Monoclinic PtTeSe4 from first principles

The starting structure is a calculated one from the Alexandria database (agm005812852).

Method
Structure relaxed by rVV10 in our DFT code. Also run on that structure: the hybrid HSE06+D3(BJ) (our DFT code).

Computing times, on virtual CPUs of a shared AMD EPYC server
Method | k-points | One run
rVV10 (our DFT code) | 10×10×10 | 2.2 min on 1 CPU
OFR2 (VASP) | 10×10×10 | not given
HSE06+D3(BJ) (our DFT code) | 10×10×10 | 88 s on 16 CPUs
One run is the wall time to compute the 6-atom cell from scratch, at fixed geometry with those k-points, plus any analysis of its bands, orbitals and charges, which differs between methods.

HSE06+D3(BJ) tends to make a metal's bands too wide and its moments too large, so a GGA is often nearer to measurement. The density of states is a broadened average over interpolated bands, and can be 20% or more from the value at the Fermi level itself. The geometry comes from the rVV10 functional, which tends to make lattice constants too large, by up to about 3%.

Structure
The crystal is monoclinic (C2/m). Its primitive cell in fractional coordinates:
a, b, c = 3.905, 6.534, 6.86 Å; α, β, γ = 74.3°, 73.46°, 107.39°
Se 0.3098 0.4562 0.8366
Se 0.6902 0.5438 0.1634
Se 0.6307 0.9995 0.7381
Se 0.3693 0.0005 0.2619
Te 0 0.5 0.5
Pt 0 0 0

Stability
At 0 K, rVV10 finds no imaginary vibration at the zone centre.

Properties
Property | rVV10 | HSE06+D3(BJ)
Formation energy (eV/atom) | −0.119 | n/a
Volume per atom (Å³) | 24.59 | n/a
Bulk modulus (GPa) | 42 | n/a
Density of states at E_F (states/eV per atom) | 0.39 | 0.23
Shear modulus (GPa) | 17 | n/a
Highest phonon at Γ (cm⁻¹) | 186 | n/a

It has no band gap in rVV10, and the states at the Fermi level are mainly Se p. It has none in HSE06+D3(BJ) either. Local-orbital LDA in the program SIESTA disagrees on the volume per atom, giving 22.71 Å³. r2SCAN+D3(BJ) in our DFT code has no result, as it relaxes the crystal to another structure.